Relaxed structures: CoPd5

In CoPd5, every Co atom was replaced by Mg, Fe or Cu. Each began in the structure of CoPd5, and the atoms and the lattice relaxed within its symmetry.

CoPd5 (R32), spin-polarized, relaxed in r2SCAN (VASP):
{"group": "R32", "cell": {"a": 4.744, "c": 13.487}, "sites": [["Co", "3a", 0, 0, 0], ["Pd", "6c", 0, 0, 0.3338], ["Pd", "9e", 0, 0.337, 0.5]]}

MgPd5 (R32), relaxed in r2SCAN (VASP):
{"group": "R32", "cell": {"a": 4.803, "c": 13.658}, "sites": [["Mg", "3a", 0, 0, 0], ["Pd", "6c", 0, 0, 0.3321], ["Pd", "9e", 0, 0.3322, 0.5]]}

MgPd5 (R32), relaxed in PBEsol (VASP):
{"group": "R32", "cell": {"a": 4.764, "c": 13.55}, "sites": [["Mg", "3a", 0, 0, 0], ["Pd", "6c", 0, 0, 0.3319], ["Pd", "9e", 0, 0.3313, 0.5]]}

FePd5 (R32), spin-polarized, relaxed in PBEsol (VASP):
{"group": "R32", "cell": {"a": 4.709, "c": 13.326}, "sites": [["Fe", "3a", 0, 0, 0], ["Pd", "6c", 0, 0, 0.334], ["Pd", "9e", 0, 0.3356, 0.5]]}

CuPd5 (R32), relaxed in r2SCAN (VASP):
{"group": "R32", "cell": {"a": 4.721, "c": 13.566}, "sites": [["Cu", "3a", 0, 0, 0], ["Pd", "6c", 0, 0, 0.3329], ["Pd", "9e", 0, 0.3355, 0.5]]}

CuPd5 (R32), relaxed in PBEsol (VASP):
{"group": "R32", "cell": {"a": 4.679, "c": 13.428}, "sites": [["Cu", "3a", 0, 0, 0], ["Pd", "6c", 0, 0, 0.3329], ["Pd", "9e", 0, 0.3352, 0.5]]}
